La4CoSb2 (Cmmm)

This crystal was built from La4CoBi2 (I4/mmm) by relaxing it anew from a structure of space group Cmmm, then replacing Bi by Sb.

How was it computed?
The geometry is from PBEsol (420 eV cutoff) under symmetry constraints. Values from the hybrid HSE06 and the hybrid HISS+SOC follow a separate relaxation.

Computing times, on virtual CPUs of a shared AMD EPYC server
Method | k-points | One run
PBEsol | 7×7×7 | 52 s on 1 CPU
r2SCAN | 7×7×7 | 65 s on 1 CPU
HSE06 | 6×6×6 | 62 s on 6 CPUs
HISS+SOC | 6×6×6 | 4.6 min on 16 CPUs
PBEsol+DMFT (w2dynamics) | 8×8×8 | not given
One run is the wall time to compute the 7-atom cell from scratch, at fixed geometry with those k-points, plus any analysis of its bands, orbitals and charges, which differs between methods. DMFT's k-points and times are for primitive cells, which can have fewer atoms, and one run covers its bands and all the iterations of its loop.

The properties listed below are for a state with no moment on Co. HSE06 tends to make a metal's bands too wide and its moments too large, so a GGA is often nearer to measurement. HISS+SOC tends to make a metal's bands too wide and its moments too large, so a GGA is often nearer to measurement. HISS is a doubly range-separated hybrid on PBE, with exact exchange only at middle range. The density of states is a broadened average over interpolated bands, and can be 20% or more from the value at the Fermi level itself.

Where are the atoms?
The crystal is orthorhombic (Cmmm). Its primitive cell in POSCAR format:
La4CoSb2
1.0
2.547 -8.1642 0
2.547 8.1642 0
0 0 4.7662
Co La Sb
1 4 2
Direct
0.5 0.5 0
0 0 0
0.5 0.5 0.5
0.6776 0.3224 0
0.3224 0.6776 0
0.8494 0.1506 0.5
0.1506 0.8494 0.5

What does the calculation predict?
Property | Method and value
Formation energy (eV/atom) | PBEsol gives −0.719, HSE06 gives −0.736
Volume per atom (Å³) | PBEsol gives 28.32, HSE06 gives 29.58, HISS+SOC gives 29.65
Bulk modulus (GPa) | PBEsol gives 54, HSE06 gives 48
Density of states within 0.4 eV of E_F (states/eV per atom) | PBEsol gives 0.70, HSE06 gives 0.53, HISS+SOC gives 0.51
Shear modulus (GPa) | PBEsol gives 24, HSE06 gives 14
Debye temperature from elasticity (K) | PBEsol gives 199, HSE06 gives 157

It has no band gap in PBEsol. It has none in HSE06 or HISS+SOC either. Dynamical mean-field theory (PBEsol+DMFT in w2dynamics; U = 7.3 eV and J = 0.88 eV on Co d; a static U of 2 eV on Sb p; no 4f states) describes the paramagnet at 600 K. Such results depend on U and J, and some true Mott insulators stay metals. The paramagnet is a Fermi liquid. It has a mass enhancement of 1.0 and no large unscreened d moment.

What is known of its stability?
At 0 K, PBEsol finds no imaginary vibration at the zone centre, though r2SCAN in a DFT program finds almost no stiffness against one strain.